In3Al3P5Bi (Cm)

In3Al3P5Bi was built from In3Al3P5Sb (Cm; itself made from InP by substitution) by replacing Sb by Bi.

How was it computed?
Our DFT code relaxed the cell in HSE06, with our DFT code's soft PAW datasets, plane waves to 420 eV, Gaussian smearing of 0.02 eV, and energies, forces and stresses corrected to twice the k-points along each axis by r2SCAN's change. A copy was also relaxed with r2SCAN (our DFT code) and the machine-learned potential PET-OMat-S.

Computing times, on virtual CPUs of a shared Intel Xeon server
Method | k-points | One run
HSE06 (our DFT code) | 4×4×2 | 2.6 min on 2 CPUs
r2SCAN (our DFT code) | 6×6×3 | 3.2 min on 1 CPU
r2SCAN+D4 (our DFT code) | 6×6×3 | 2.6 min on 2 CPUs
HISS (our DFT code) | 4×4×2 | 2.3 min on 2 CPUs
PET-OMat-S | n/a | under 1 s on 1 CPU
One run is the wall time to compute the 12-atom cell from scratch, at fixed geometry with those k-points, plus any analysis of its bands, orbitals and charges, which differs between methods. Semilocal runs correct the energies, forces and stresses of HSE06 (our DFT code) and HISS (our DFT code) for a coarse k-mesh, and a single run's time leaves them out.

Spin-orbit coupling is left out of the properties listed below, though the crystal holds Bi. The formation energy's elemental references include orthorhombic P. The HSE06 k-mesh is coarse, which can put its gap about 0.05 eV off.

Where are the atoms?
The crystal is monoclinic (Cm). Its primitive cell in extended XYZ format, in Å:
12
Lattice="0 -4.1022 0 -7.6158 2.0511 -0.0115 2.6247 0 -9.4671" pbc="T T T"
Al -5.148 0 -2.914
Al -2.816 -2.051 -5.298
Al -0.721 -2.051 -8.821
P -2.973 0 -3.975
P -6.404 -2.051 -3.269
P -4.645 -2.051 -6.815
P -0.685 -2.051 -6.442
P -1.332 -2.051 -0.589
In -1.124 0 -2.097
In 0.657 0 -5.729
In -4.498 0 -8.3
Bi -4.722 0 -0.261

What does the calculation predict?
Property | HSE06 | r2SCAN | PET-OMat-S
Band gap (eV) | 1.07 | 0.74 | n/a
Formation energy (eV/atom) | −0.378 | −0.397 | −0.278
Volume per atom (Å³) | 24.66 | 24.73 | 25.33
Bulk modulus (GPa) | n/a | n/a | 60

In HSE06 the gap is direct. PBEsol in the program GPAW disagrees on the band gap, giving 0.33 eV. PBEsol in our DFT code disagrees on the band gap, giving 0.33 eV. The tight-binding model GFN1-xTB has no result, as it failed a test of convergence.

What is known of its stability?
At 0 K, HSE06 finds no imaginary vibration at the zone centre.